Crystal record: HfTi2Ir2PdZnIn2 (Amm2)

This crystal was built from Zr3Ir2PdZnIn2 (Amm2) by replacing Zr by Ti, then replacing 33.3% of the Ti by Hf in an ordered pattern.

Method
The geometry is from r2SCAN (VASP, 450 eV cutoff) under symmetry constraints. Values from PBEsol (GPAW) and the machine-learned potential PET-MAD-S 1.6 follow a separate relaxation.

Computing times, on virtual CPUs of a shared Intel Xeon server
Method | k-points | One run
r2SCAN (VASP) | 11×5×5 | not given
PBEsol (GPAW) | 11×5×5 | 2.5 min on 8 CPUs
MS2 (GPAW) | 11×5×5 | 6.4 min on 8 CPUs
MS-PBEl (VASP) | 11×5×5 | not given
HSE06 (VASP) | 10×6×6 | not given
PET-MAD-S 1.6 | n/a | under 1 s on 1 CPU
One run is the wall time to compute the 9-atom cell from scratch, at fixed geometry with those k-points, plus any analysis of its bands, orbitals and charges, which differs between methods. HSE06 (VASP) takes its exact exchange from every second k-point along each axis.

Optical values are for the mean permittivity over polarisations, from direct transitions, broadened by 0.1 eV or more, and lack excitons, local fields and phonons. They have a k-mesh of their own (16×8×8), which can leave them a few per cent off. Free electrons have Gaussian fillings of 0.2 eV here, and an assumed damping of 0.1 eV. In tests on known metals, the reflectance of orange or red light was typically 5 points off, but up to 30 in coloured ones such as copper and gold.

Structure
The crystal is orthorhombic (Amm2). Its primitive cell in JSON:
{"lattice_angstrom": [[3.1299, 0.0, 0.0], [0.0, 6.5961, 3.7157], [0.0, -6.5961, 3.7157]], "species": ["Zn", "Hf", "Ti", "Ti", "Pd", "In", "In", "Ir", "Ir"], "fractional": [[0.5, 0.3028, 0.3028], [0.0, 0.9915, 0.9915], [0.0, 0.5558, 0.1818], [0.0, 0.1818, 0.5558], [0.0, 0.5678, 0.5678], [0.5, 0.8592, 0.576], [0.5, 0.576, 0.8592], [0.5, 0.2544, 0.9249], [0.5, 0.9249, 0.2544]]}

Properties
Formation energy (eV/atom): r2SCAN gives −0.651, PBEsol gives −0.576, PET-MAD-S 1.6 gives −0.628
Volume per atom (Å³): r2SCAN gives 17.05, PBEsol gives 16.66, PET-MAD-S 1.6 gives 17.03
Reflectance at 589 nm (%): r2SCAN gives 54.7, PBEsol gives 54.2
Refractive index at 589 nm: r2SCAN gives 3.57, PBEsol gives 3.41

It has no band gap in r2SCAN. It has none in HSE06 either.

Stability
At 0 K, PET-MAD-S 1.6 finds no imaginary vibration in a supercell of 36 atoms. Its r2SCAN energy of mixing from Ti3Ir2PdZnIn2 and Hf3Ir2PdZnIn2 in the Amm2 structure is +9 meV/atom.